Trigonal NbTa2Mo6 from first principles

This crystal was modelled from TiTa2Mo6 (P-31m) by replacing Ti by Nb.

Method
r2SCAN: meta-GGA DFT (our DFT code), gave the structure
PBEsol: plane-wave DFT (our DFT code), relaxed for itself
HSE12s+SOC: hybrid DFT (our DFT code), relaxed for itself

Computing times, on virtual CPUs of a shared AMD EPYC server
Method | k-points | One run
r2SCAN (our DFT code) | 5×5×11 | 50 s on 1 CPU
PBEsol (our DFT code) | 5×5×11 | 28 s on 1 CPU
MS1 (VASP) | 5×5×11 | not given
LAK (VASP) | 5×5×11 | not given
HSE06 (our DFT code) | 5×5×10 | 38 s on 6 CPUs
HSE12s+SOC (our DFT code) | 5×5×10 | 2.6 min on 16 CPUs
One run is the wall time to compute the 9-atom cell from scratch, at fixed geometry with those k-points, plus any analysis of its bands, orbitals and charges, which differs between methods.

The resistivity is only the part that phonons cause in a perfect, ordered crystal, by the Boltzmann equation with harmonic phonons and no thermal expansion. In tests, half of 74 compounds measured 1.1 to 2 times r2SCAN's value, or 1.2 to 2.1 times PBEsol's, in part from their defects. A quarter measured more, carbides often several times as much, and a few about a third less than was computed. Spin-orbit coupling is left out, and can matter with Ta: in tests with Ta, W, Re, Ir and Pt, leaving it out put the resistivity 4 to 36% low. The mean over directions is the inverse of the mean conductivity, and is near a polycrystal's value. HSE12s+SOC tends to make a metal's bands too wide and its moments too large, so a GGA is often nearer to measurement. HSE12s is a refit of the screened hybrid HSE06, with more exact exchange of half the range.

Structure
{"space_group": "P-31m (No. 162)", "abc_angstrom": [7.811, 7.811, 2.778], "angles": [90, 90, 120], "sites": [["Nb", "1a", 0, 0, 0], ["Mo", "6k", 0, 0.3335, 0.3414], ["Ta", "2c", 0.3333, 0.6667, 0]]}

Stability
At 0 K, r2SCAN finds no imaginary vibration in a supercell of 180 atoms.

Properties
Property | Method and value
Formation energy (eV/atom) | r2SCAN gives −0.109, PBEsol gives −0.107
Volume per atom (Å³) | r2SCAN gives 16.31, PBEsol gives 15.99, HSE12s+SOC gives 16.08
Resistivity from phonons at 300 K (mean over directions), in μΩ cm | r2SCAN gives 4.97, PBEsol gives 4.60
Bulk modulus (GPa) | PBEsol gives 254

It has no band gap in r2SCAN. It has none in HSE06 or HSE12s+SOC either.